Relaxed structures: In2Si2O7

One point defect at a time was put into In2Si2O7: O vacancy (site 1 of 3); Si vacancy; Cu interstitial. The perfect cell has 33 atoms. Its lattice was held, and the atoms relaxed.

A neutral O vacancy (site 1 of 3) in In2Si2O7 (C2/m), 33-atom cell, relaxed in PBEsol (VASP):
32
Lattice="5.5943 0 4.6234 4.3562 -4.3294 -4.6118 4.3562 4.3294 -4.6118" pbc="T T T"
Si 9.794 -0.118 -7.234
O 8.236 -0.111 -6.773
Si 6.656 -0.046 -6.453
O 10.643 -0.207 -5.814
O 6.353 1.349 -5.649
O 6.286 -1.364 -5.531
In 4.351 -1.643 -4.596
In 7.669 2.634 -4.586
In 7.561 -2.762 -4.515
O 8.998 1.297 -3.608
O 5.712 2.921 -3.599
O 8.834 -1.409 -3.471
O 5.685 -3.023 -3.448
O 11.453 -0.074 -3.261
O 4.427 -0.056 -3.133
Si 8.579 0.009 -2.678
O 6.974 0.102 -2.416
Si 5.457 -0.014 -1.839
O 2.723 -0.014 -1.265
O 9.422 0.061 -1.284
O 5.313 -1.399 -0.959
O 8.783 -3.137 -0.933
O 5.165 1.323 -0.928
In 9.921 2.142 -0.533
In 6.674 -2.778 -0.014
In 6.412 2.492 0.32
O 8.245 1.558 0.791
O 7.93 -1.319 0.905
O 3.857 -0.101 1.388
Si 8.045 0.141 1.714
O 6.34 0.552 1.879
Si 4.95 0.024 2.618

A neutral Si vacancy in In2Si2O7 (C2/m), 33-atom cell, spin-polarized, relaxed in PBEsol (VASP):
32
Lattice="5.5943 0 4.6234 4.3562 -4.3294 -4.6118 4.3562 4.3294 -4.6118" pbc="T T T"
O 8.448 0 -6.713
Si 6.796 0 -6.431
O 10.543 0 -5.855
O 6.404 -1.347 -5.545
O 6.404 1.347 -5.545
In 7.694 -2.692 -4.589
In 7.694 2.692 -4.589
O 5.532 -3.235 -3.847
O 5.532 3.235 -3.847
O 9.018 -1.36 -3.557
O 9.018 1.36 -3.557
O 4.766 0 -3.318
O 11.609 0 -3.241
Si 8.699 0 -2.693
O 7.133 0 -2.302
Si 5.566 0 -1.881
O 2.903 0 -1.325
O 9.532 0 -1.284
O 8.552 -2.958 -1.055
O 8.552 2.958 -1.055
O 5.284 -1.358 -1.006
O 5.284 1.358 -1.006
In 6.609 -2.694 0.021
In 9.897 -1.682 -0.002
In 9.897 1.682 -0.002
In 6.609 2.694 0.021
O 7.939 -1.356 1.007
O 7.939 1.356 1.007
O 3.76 0 1.283
Si 7.654 0 1.893
O 6.102 0 2.34
Si 4.529 0 2.722

A neutral Cu interstitial in In2Si2O7 (C2/m), 33-atom cell, spin-polarized, relaxed in PBEsol (VASP):
34
Lattice="5.5943 0 4.6234 4.3562 -4.3294 -4.6118 4.3562 4.3294 -4.6118" pbc="T T T"
Si 9.803 -0.024 -7.397
O 8.205 -0.246 -7.086
Si 6.647 -0.022 -6.587
O 10.506 0.069 -5.939
O 6.53 1.367 -5.746
O 6.336 -1.332 -5.637
In 7.793 2.697 -4.629
In 7.59 -2.67 -4.535
O 5.646 -2.959 -3.619
O 8.894 -1.3 -3.633
O 9.072 1.39 -3.618
O 5.913 2.987 -3.624
O 4.769 0.024 -3.397
O 11.395 -0.01 -3.35
Si 8.681 0.06 -2.744
Cu 3.438 2.045 -2.728
O 7.131 0.175 -2.309
Si 5.553 0.059 -1.969
O 9.536 -0.006 -1.356
O 2.855 -0.01 -1.313
O 5.115 1.437 -1.154
O 8.286 2.831 -1.067
O 8.663 -3.065 -0.976
O 5.349 -1.289 -1.048
In 10.136 1.8 -0.326
In 6.648 -2.658 -0.041
In 9.908 -1.626 -0.018
In 6.456 2.66 -0.026
O 7.941 -1.382 1
O 7.349 1.238 1.232
O 3.921 0.054 1.271
Si 7.472 -0.18 2.008
O 6.038 -0.617 2.679
Si 4.456 -0.136 2.796
